Relaxed structures: MoFeCo2P2

A uniaxial stress strained MoFeCo2P2 along [0001]. Positive strain is tensile. The atoms and the rest of the lattice relaxed, so that the only stress is the imposed one.

MoFeCo2P2 (P-62m), +1% uniaxial strain along [0001], spin-polarized, relaxed in PBE:
{"group": "P-62m", "cell": {"a": 5.753, "c": 7.292}, "sites": [["Co", "6i", 0, 0.2564, 0.259], ["Fe", "3g", 0, 0.6029, 0.5], ["Mo", "3f", 0, 0.5879, 0], ["P", "1a", 0, 0, 0], ["P", "1b", 0, 0, 0.5], ["P", "4h", "1/3", "2/3", 0.2647]]}

MoFeCo2P2 (P-62m), +2% uniaxial strain along [0001], spin-polarized, relaxed in PBE:
{"group": "P-62m", "cell": {"a": 5.738, "c": 7.364}, "sites": [["Co", "6i", 0, 0.2563, 0.2591], ["Fe", "3g", 0, 0.6026, 0.5], ["Mo", "3f", 0, 0.5877, 0], ["P", "1a", 0, 0, 0], ["P", "1b", 0, 0, 0.5], ["P", "4h", "1/3", "2/3", 0.2643]]}

MoFeCo2P2 (P-62m), +3% uniaxial strain along [0001], spin-polarized, relaxed in PBE:
{"group": "P-62m", "cell": {"a": 5.723, "c": 7.436}, "sites": [["Co", "6i", 0, 0.2561, 0.2593], ["Fe", "3g", 0, 0.6022, 0.5], ["Mo", "3f", 0, 0.5874, 0], ["P", "1a", 0, 0, 0], ["P", "1b", 0, 0, 0.5], ["P", "4h", "1/3", "2/3", 0.264]]}

MoFeCo2P2 (P-62m), +3% uniaxial strain along [0001], other dimensions held, spin-polarized, relaxed in PBE:
{"group": "P-62m", "cell": {"a": 5.769, "c": 7.436}, "sites": [["Co", "6i", 0, 0.2568, 0.2591], ["Fe", "3g", 0, 0.6035, 0.5], ["Mo", "3f", 0, 0.5883, 0], ["P", "1a", 0, 0, 0], ["P", "1b", 0, 0, 0.5], ["P", "4h", "1/3", "2/3", 0.2631]]}
